Relaxed structures: WSeS

In WSeS, every W atom was replaced by Nb, Mo, Ta or Re. Each began in the structure of WSeS, and the atoms and the lattice relaxed within its symmetry.

ReSeS (P-6m2), held on the lattice of WSeS, spin-polarized, relaxed in PBE+D3(BJ) (GPAW):
{"group": "P-6m2", "cell": {"a": 3.213, "c": 24.92}, "sites": [["Re", "1e", "2/3", "1/3", 0], ["Re", "1f", "2/3", "1/3", 0.5], ["Re", "2h", "1/3", "2/3", 0.2611], ["S", "2h", "1/3", "2/3", 0.4394], ["S", "2i", "2/3", "1/3", 0.3201], ["Se", "2h", "1/3", "2/3", 0.069], ["Se", "2i", "2/3", "1/3", 0.189]]}
